Ba2AlO3Cl (P4/nmm)

This crystal was derived from Ba2InO3Cl (P4/nmm) by replacing In by Al.

Method
Our DFT code relaxed the cell in r2SCAN, with our DFT code's soft PAW datasets, plane waves to 500 eV, Gaussian smearing of 0.02 eV. That geometry also served for the hybrid HSE06 (VASP). A copy was also relaxed with PBEsol (our DFT code) and the machine-learned potential MACE-MPA-0.

Computing times, on virtual CPUs of a shared AMD EPYC server
Method | k-points | One run
r2SCAN (our DFT code) | 6×6×2 | 37 s on 1 CPU
PBEsol (our DFT code) | 6×6×2 | 26 s on 1 CPU
r2SCAN+D3(BJ) (our DFT code) | 6×6×2 | 34 s on 1 CPU
HSE06 (VASP) | 4×4×1 | not given
sX-LDA (VASP) | 4×4×1 | not given
MACE-MPA-0 | n/a | under 1 s on 1 CPU
One run is the wall time to compute the 14-atom cell from scratch, at fixed geometry with those k-points, plus any analysis of its bands, orbitals and charges, which differs between methods.

A machine-learned potential finds that this structure, once disturbed, distorts and gains at least 18 meV per atom.

Structure
The crystal is tetragonal (P4/nmm). Its primitive cell in POSCAR format:
Ba2AlO3Cl
1.0
3.9358 0 0
0 3.9358 0
0 0 15.5958
O Cl Al Ba
6 2 2 4
Direct
0.5 0 0.9142
0 0.5 0.0858
0 0 0.223
0.5 0.5 0.777
0.5 0.5 0.223
0 0 0.777
0.5 0 0.5747
0 0.5 0.4253
0.5 0 0.7995
0 0.5 0.2005
0.5 0 0.0924
0 0.5 0.9076
0.5 0 0.3409
0 0.5 0.6591

Properties
Property | r2SCAN | HSE06 | PBEsol | MACE-MPA-0
Band gap (eV) | 3.56 | 4.63 | 3.11 | n/a
Formation energy (eV/atom) | −3.022 | n/a | −2.838 | −2.826
Volume per atom (Å³) | 17.26 | n/a | 16.77 | 17.89
Mean static permittivity | 15.1 | n/a | 14.5 | n/a
Bulk modulus (GPa) | n/a | n/a | 65 | 54
Harmonic-mean electron mass (m_e) | 0.585 | n/a | 0.539 | n/a

In r2SCAN the gap is indirect; the valence edge is mainly O p; the conduction edge is mainly Ba d.

Stability
At 0 K, r2SCAN finds no imaginary vibration at the zone centre, though MACE-MPA-0 finds it unstable, with imaginary vibration in a supercell of 56 atoms (down to 191i cm⁻¹).